Computed properties of HfTi2Fe3Rh3Ga3 (Imm2)

This crystal was built from HfFeCoGa (F-43m) by replacing 66.7% of the Hf by Ti in an ordered pattern, then replacing Co by Rh.

Structure relaxed by r2SCAN in our DFT code. Relaxed separately: PBEsol (our DFT code) and the machine-learned potential PET-OMat-S.

Computing times, on virtual CPUs of a shared AMD EPYC server
Method | k-points | One run
r2SCAN (our DFT code) | 8×8×8 | 2.3 min on 2 CPUs
r2SCAN (GPAW) | 8×8×8 | not given
PBEsol (our DFT code) | 8×8×8 | 2.8 min on 1 CPU
r2SCAN (our DFT code, second run) | 8×8×8 | 2.5 min on 1 CPU
HSE06 (our DFT code) | 8×8×8 | 94 s on 16 CPUs
PET-OMat-S | n/a | under 1 s on 1 CPU
One run is the wall time to compute the 12-atom cell from scratch, at fixed geometry with those k-points, plus any analysis of its bands, orbitals and charges, which differs between methods.

The properties listed below are for a state with no moment on Fe. The density of states is a broadened average over interpolated bands, and can be 20% or more from the value at the Fermi level itself. A review of the runs doubts the band gap from r2SCAN (our DFT code) and r2SCAN (our DFT code, second run), as a threshold in the analysis may have set a very small gap to zero, or decided whether a gap counts as direct.

The crystal is orthorhombic (Imm2). Its primitive cell in extended XYZ format, in Å:
12
Lattice="0 -2.9954 2.9954 -5.9974 0 0 -2.9987 -2.9947 -5.9901" pbc="T T T"
Fe -7.526 -4.466 -4.466
Fe -4.527 -4.519 -1.524
Fe -1.438 -1.497 -1.497
Rh -7.471 -4.518 -1.522
Rh -4.553 -1.497 -1.497
Rh -4.472 -4.467 -4.467
Ga -6.006 -2.995 0
Ga -2.993 -0.003 -0.003
Ga -2.993 -2.991 -2.991
Ti -3.001 -5.98 -2.985
Ti -5.999 -3.005 -3.005
Hf -2.997 -2.995 0

Method | Formation energy (eV/atom) | Volume per atom (Å³) | Bulk modulus (GPa) | Density of states within 0.4 eV of E_F (states/eV per atom)
r2SCAN | −0.572 | 13.45 | n/a | 0.26
PBEsol | −0.662 | 13.26 | n/a | 0.30
PET-OMat-S | −0.618 | 13.77 | 189 | n/a

It has no band gap in r2SCAN, and the states at the Fermi level are mainly Fe d and Rh d.

At 0 K, PET-OMat-S finds no imaginary vibration in a supercell of 48 atoms.